Relaxed structures: MoS2

In MoS2, one S atom in 16 was replaced by Cl, As or Bi. All runs used one cell of 24 atoms, in which the atoms and the lattice relaxed.

Cl substituting for S in MoS2 (P63/mmc), 1 in 16, relaxed in PBE+D3(BJ) (VASP):
{"group": "P3m1", "cell": {"a": 6.295, "c": 12.081}, "sites": [["Cl", "1a", 0, 0, 0.89], ["Mo", "1a", 0, 0, 0.25], ["Mo", "1c", "2/3", "1/3", 0.7484], ["Mo", "3d", 0.1685, 0.337, 0.7488], ["Mo", "3d", 0.5001, 0.0003, 0.2502], ["S", "1a", 0, 0, 0.621], ["S", "1c", "2/3", "1/3", 0.1203], ["S", "1c", "2/3", "1/3", 0.38], ["S", "3d", 0.0031, 0.5016, 0.6188], ["S", "3d", 0.1665, 0.3331, 0.3798], ["S", "3d", 0.1669, 0.3337, 0.1205], ["S", "3d", 0.5006, 0.0012, 0.8788]]}

Cl substituting for S in MoS2 (P63/mmc), 1 in 16, relaxed in LDA (CP2K):
{"group": "P3m1", "cell": {"a": 6.257, "c": 11.959}, "sites": [["Cl", "1a", 0, 0, 0.8901], ["Mo", "1a", 0, 0, 0.2497], ["Mo", "1c", "2/3", "1/3", 0.7486], ["Mo", "3d", 0.1683, 0.3365, 0.7491], ["Mo", "3d", 0.5001, 0.0003, 0.25], ["S", "1a", 0, 0, 0.6206], ["S", "1c", "2/3", "1/3", 0.1194], ["S", "1c", "2/3", "1/3", 0.3805], ["S", "3d", 0.0031, 0.5015, 0.6184], ["S", "3d", 0.1666, 0.3331, 0.3802], ["S", "3d", 0.1668, 0.3337, 0.1196], ["S", "3d", 0.5006, 0.0013, 0.8797]]}

As substituting for S in MoS2 (P63/mmc), 1 in 16, relaxed in PBE+D3(BJ) (VASP):
{"group": "P3m1", "cell": {"a": 6.327, "c": 11.901}, "sites": [["As", "1a", 0, 0, 0.8955], ["Mo", "1a", 0, 0, 0.249], ["Mo", "1c", "2/3", "1/3", 0.7512], ["Mo", "3d", 0.0001, 0.5, 0.2481], ["Mo", "3d", 0.1679, 0.3358, 0.7501], ["S", "1a", 0, 0, 0.6219], ["S", "1c", "2/3", "1/3", 0.1174], ["S", "1c", "2/3", "1/3", 0.3791], ["S", "3d", 0.0005, 0.5003, 0.8804], ["S", "3d", 0.1658, 0.3317, 0.1176], ["S", "3d", 0.167, 0.3339, 0.3796], ["S", "3d", 0.5015, 0.003, 0.6194]]}

As substituting for S in MoS2 (P63/mmc), 1 in 16, relaxed in LDA (CP2K):
{"group": "P3m1", "cell": {"a": 6.293, "c": 11.808}, "sites": [["As", "1a", 0, 0, 0.895], ["Mo", "1a", 0, 0, 0.2492], ["Mo", "1c", "2/3", "1/3", 0.7511], ["Mo", "3d", 0.0001, 0.5, 0.2483], ["Mo", "3d", 0.1678, 0.3357, 0.7499], ["S", "1a", 0, 0, 0.6215], ["S", "1c", "2/3", "1/3", 0.1173], ["S", "1c", "2/3", "1/3", 0.3797], ["S", "3d", 0.0005, 0.5003, 0.8804], ["S", "3d", 0.1658, 0.3317, 0.1176], ["S", "3d", 0.167, 0.3339, 0.3802], ["S", "3d", 0.5013, 0.0027, 0.619]]}

Bi substituting for S in MoS2 (P63/mmc), 1 in 16, spin-polarized, relaxed in PBE+D3(BJ) (VASP):
{"group": "P3m1", "cell": {"a": 6.314, "c": 12.443}, "sites": [["Bi", "1a", 0, 0, 0.9157], ["Mo", "1a", 0, 0, 0.2561], ["Mo", "1c", "2/3", "1/3", 0.7396], ["Mo", "3d", 0.1671, 0.3343, 0.738], ["Mo", "3d", 0.5004, 0.0007, 0.2569], ["S", "1a", 0, 0, 0.6159], ["S", "1c", "2/3", "1/3", 0.1302], ["S", "1c", "2/3", "1/3", 0.3826], ["S", "3d", 0.1663, 0.3327, 0.3823], ["S", "3d", 0.1679, 0.3357, 0.1313], ["S", "3d", 0.5003, 0.0006, 0.6133], ["S", "3d", 0.5008, 0.0016, 0.8648]]}

Bi substituting for S in MoS2 (P63/mmc), 1 in 16, spin-polarized, relaxed in LDA (CP2K):
{"group": "P3m1", "cell": {"a": 6.288, "c": 12.364}, "sites": [["Bi", "1a", 0, 0, 0.9126], ["Mo", "1a", 0, 0, 0.2578], ["Mo", "1c", "2/3", "1/3", 0.7378], ["Mo", "3d", 0.1673, 0.3345, 0.7365], ["Mo", "3d", 0.5004, 0.0007, 0.2587], ["S", "1a", 0, 0, 0.6149], ["S", "1c", "2/3", "1/3", 0.1322], ["S", "1c", "2/3", "1/3", 0.3843], ["S", "3d", 0.1663, 0.3326, 0.384], ["S", "3d", 0.1678, 0.3356, 0.1332], ["S", "3d", 0.5001, 0.0002, 0.6119], ["S", "3d", 0.5007, 0.0015, 0.8626]]}
